Relaxed structures: TlZnCl3

One point defect at a time was put into TlZnCl3: Cl vacancy (site 1 of 3); Zn-on-Tl antisite. The perfect cell has 30 atoms. Its lattice was held, and the atoms relaxed.

TlZnCl3 (Cc), relaxed in r2SCAN:
{"group": "Cc", "cell": {"a": 8.535, "b": 10.01, "c": 6.988, "beta": 105.01}, "sites": [["Cl", "4a", 0.1439, 0.2315, 0.4669], ["Cl", "4a", 0.2859, 0.4186, 0.065], ["Cl", "4a", 0.407, 0.0356, 0.2063], ["Tl", "4a", 0.0025, 0.1687, 0.9884], ["Zn", "4a", 0.0733, 0.4421, 0.4953]]}

TlZnCl3 (Cc), relaxed in PBEsol:
{"group": "Cc", "cell": {"a": 8.348, "b": 10.115, "c": 6.965, "beta": 106.22}, "sites": [["Cl", "4a", 0.141, 0.235, 0.4625], ["Cl", "4a", 0.2948, 0.4234, 0.0702], ["Cl", "4a", 0.4037, 0.0364, 0.2021], ["Tl", "4a", 0.4996, 0.3247, 0.4922], ["Zn", "4a", 0.0734, 0.4435, 0.495]]}

TlZnCl3 (Cc), relaxed in r2SCAN+rVV10 (doubtful: it relaxed to a cell whose proportions differ from the given one's by over 8%):
{"group": "Cc", "cell": {"a": 8.768, "b": 9.194, "c": 6.897, "beta": 103.8}, "sites": [["Cl", "4a", 0.1375, 0.2045, 0.4633], ["Cl", "4a", 0.2759, 0.4133, 0.0662], ["Cl", "4a", 0.412, 0.0406, 0.2137], ["Tl", "4a", 0.0156, 0.1479, 0.983], ["Zn", "4a", 0.0716, 0.4334, 0.4957]]}

A neutral Cl vacancy (site 1 of 3) in TlZnCl3 (Cc), 30-atom cell, spin-polarized, relaxed in r2SCAN:
29
Lattice="6.5322 0 6.9363 0 -10.01 0 6.2646 5.005 -6.5762" pbc="T T T"
Cl 6.657 0.118 -4.365
Cl 7.255 -4.703 -3.675
Tl 4.69 -6.507 -3.185
Cl 4.318 -2.576 -3.073
Zn 4.755 -0.394 -3.113
Zn 8.958 4.01 -2.923
Tl 9.385 -1.953 -2.833
Cl 5.47 0.561 -1.123
Cl 9.755 -4.615 -1.047
Tl 8.769 1.84 -0.846
Cl 2.073 -0.876 -0.539
Cl 6.296 -5.994 -0.285
Tl 4.19 -3.39 0.118
Cl 10.668 -0.906 0.064
Zn 7.831 -4.453 0.198
Cl 7.124 -2.349 0.155
Zn 3.619 0.533 0.285
Tl 12.707 -3.484 0.447
Cl 2.888 -7.393 0.542
Zn 12.181 0.668 0.543
Cl 11.449 2.772 0.571
Cl 4.47 -0.554 2.153
Cl 8.544 -5.039 2.348
Cl 9.557 0.851 3.141
Cl 4.937 -4.185 3.21
Tl 7.781 -1.69 3.39
Zn 6.697 -5.493 3.709
Cl 6.201 -7.645 3.838
Cl 7.68 -4.575 5.625

A neutral Cl vacancy (site 1 of 3) in TlZnCl3 (Cc), 30-atom cell, spin-polarized, relaxed in PBEsol:
29
Lattice="6.3023 0 6.7829 0 -10.1153 0 6.2188 5.0576 -6.5953" pbc="T T T"
Cl 6.537 0.433 -4.281
Cl 7.096 -4.799 -3.811
Tl 4.756 -6.76 -3.407
Cl 4.385 -2.497 -3.073
Zn 4.674 -0.303 -3.05
Zn 8.821 4.147 -2.968
Tl 9.165 -1.89 -2.752
Tl 8.714 1.668 -1.519
Cl 9.566 -4.599 -1.137
Cl 5.379 0.619 -1.066
Cl 2.042 -0.891 -0.567
Cl 6.088 -5.98 -0.473
Tl 4.143 -3.375 -0.037
Zn 7.64 -4.525 0.111
Cl 7.014 -2.387 0.106
Cl 10.493 -1.053 0.056
Tl 12.502 -3.531 0.181
Cl 10.992 2.676 0.22
Zn 3.539 0.517 0.337
Zn 11.877 0.646 0.397
Cl 2.804 -7.54 0.695
Cl 4.396 -0.631 2.148
Cl 8.338 -5.085 2.267
Cl 9.211 0.839 3.002
Cl 4.749 -4.223 3.081
Tl 7.669 -1.777 3.22
Zn 6.503 -5.53 3.614
Cl 5.939 -7.656 3.725
Cl 7.444 -4.643 5.545

A neutral Zn-on-Tl antisite in TlZnCl3 (Cc), 30-atom cell, spin-polarized, relaxed in r2SCAN:
30
Lattice="6.5322 0 6.9363 0 -10.01 0 6.2646 5.005 -6.5762" pbc="T T T"
Tl 6.262 -3.259 -6.486
Cl 6.439 -0.275 -4.633
Cl 7.23 -4.181 -3.601
Cl 3.89 -2.673 -3.302
Zn 4.605 -0.596 -3.257
Tl 9.383 -1.671 -3.172
Tl 5.177 -6.686 -3.134
Zn 8.903 4.412 -3.112
Cl 8.195 2.355 -2.718
Cl 5.465 0.242 -1.254
Cl 9.805 -4.572 -1.164
Cl 1.846 -0.813 -0.318
Cl 6.191 -5.649 -0.223
Cl 10.406 -0.763 -0.223
Zn 3.626 0.459 0.118
Cl 3.039 -7.398 0.262
Zn 8.062 -4.449 0.254
Zn 12.089 0.613 0.331
Tl 8.378 1.597 0.432
Zn 5.002 -3.525 0.525
Cl 7.22 -2.376 0.485
Cl 11.384 2.702 0.545
Cl 4.472 -0.401 2.115
Cl 8.739 -5.423 2.231
Cl 5.182 -4.142 2.93
Cl 9.469 0.871 3.287
Zn 6.85 -5.564 3.564
Cl 6.146 -7.651 3.679
Tl 7.523 -1.628 3.829
Cl 7.646 -4.624 5.514

A neutral Zn-on-Tl antisite in TlZnCl3 (Cc), 30-atom cell, spin-polarized, relaxed in PBEsol:
30
Lattice="6.3023 0 6.7829 0 -10.1153 0 6.2188 5.0576 -6.5953" pbc="T T T"
Cl 6.371 -0.373 -4.634
Cl 7.063 -4.269 -3.735
Tl 9.257 -1.794 -3.267
Zn 4.589 -0.613 -3.2
Tl 5.123 3.295 -3.207
Zn 8.74 4.468 -3.223
Cl 3.96 -2.698 -2.922
Cl 8.049 2.408 -2.832
Cl 9.619 -4.646 -1.264
Cl 5.409 0.387 -1.265
Cl 6.012 -5.698 -0.36
Cl 1.753 -0.697 -0.419
Cl 10.099 -0.727 -0.392
Tl 0.051 -8.276 -0.005
Zn 7.855 -4.486 0.12
Zn 3.557 0.505 0.084
Zn 11.81 0.576 0.206
Cl 2.984 -7.458 0.257
Cl 7.021 -2.418 0.329
Tl 8.252 1.723 0.268
Zn 4.824 -3.575 0.358
Cl 11.18 2.682 0.459
Cl 8.535 -5.375 2.133
Cl 4.364 -0.411 2.051
Cl 4.942 -4.232 2.774
Cl 9.197 0.756 3.059
Zn 6.631 -5.582 3.426
Cl 6.008 -7.693 3.558
Tl 7.417 -1.786 3.647
Cl 7.401 -4.682 5.404

A neutral Zn-on-Tl antisite in TlZnCl3 (Cc), 30-atom cell, spin-polarized, relaxed in r2SCAN+rVV10 (doubtful: it relaxed to a cell whose proportions differ from the given one's by over 8%):
30
Lattice="6.8231 0 7.0037 0 -9.194 0 6.317 4.597 -6.4267" pbc="T T T"
Tl 6.224 -3.203 -6.324
Cl 6.53 -0.316 -4.542
Cl 7.397 -3.837 -3.449
Cl 3.954 -2.65 -3.201
Zn 4.719 -0.589 -3.156
Tl 9.469 -1.34 -3.018
Zn 9.066 3.936 -2.964
Tl 4.951 -5.8 -2.879
Cl 8.435 1.879 -2.513
Cl 5.57 0.292 -1.193
Cl 9.992 -4.179 -1.07
Cl 2.021 -0.913 -0.29
Cl 6.404 -5.278 -0.077
Cl 10.784 -0.732 -0.048
Zn 3.71 0.47 0.143
Cl 3.075 -6.603 0.275
Zn 8.272 -4.061 0.35
Cl 7.442 -1.988 0.593
Zn 12.443 0.657 0.554
Tl 8.496 1.291 0.601
Zn 5.183 -3.152 0.651
Cl 11.794 2.746 0.82
Cl 4.578 -0.419 2.115
Cl 8.953 -5.031 2.311
Cl 5.454 -3.75 3.043
Cl 9.873 0.865 3.422
Zn 7.096 -5.198 3.674
Cl 6.436 -7.288 3.78
Tl 7.756 -1.344 3.94
Cl 7.932 -4.227 5.575

A neutral Zn-on-Tl antisite in TlZnCl3 (Cc), 30-atom cell, spin-polarized, relaxed in HSE06 (doubtful: it relaxed to a cell whose proportions differ from the given one's by over 8%):
30
Lattice="6.4172 0 6.8804 0 -10.8589 0 6.4279 5.4294 -6.7808" pbc="T T T"
Cl 6.528 -0.286 -4.753
Cl 7.278 -4.628 -3.831
Zn 4.68 -0.576 -3.362
Tl 5.343 3.56 -3.381
Cl 4.029 -2.693 -3.291
Zn 8.986 4.861 -3.322
Cl 8.324 2.76 -2.993
Cl 9.832 -5.051 -1.287
Cl 5.472 0.284 -1.316
Cl 10.398 -0.679 -0.502
Cl 1.781 -0.616 -0.467
Cl 6.203 -6.119 -0.412
Tl 0.068 -8.889 0.06
Zn 8.059 -4.903 0.121
Zn 3.632 0.536 0.068
Zn 12.137 0.615 0.117
Tl 8.525 1.783 0.146
Cl 3.089 -8.142 0.259
Cl 7.186 -2.83 0.345
Zn 4.973 -4.021 0.353
Cl 11.499 2.747 0.35
Cl 4.403 -0.311 2.112
Cl 8.709 -5.805 2.161
Cl 5.08 -4.67 2.785
Cl 9.4 0.821 3.014
Tl 3.143 -7.367 3.37
Zn 6.803 -5.99 3.496
Cl 6.158 -8.11 3.685
Tl 7.561 -1.842 3.674
Cl 7.528 -5.023 5.479
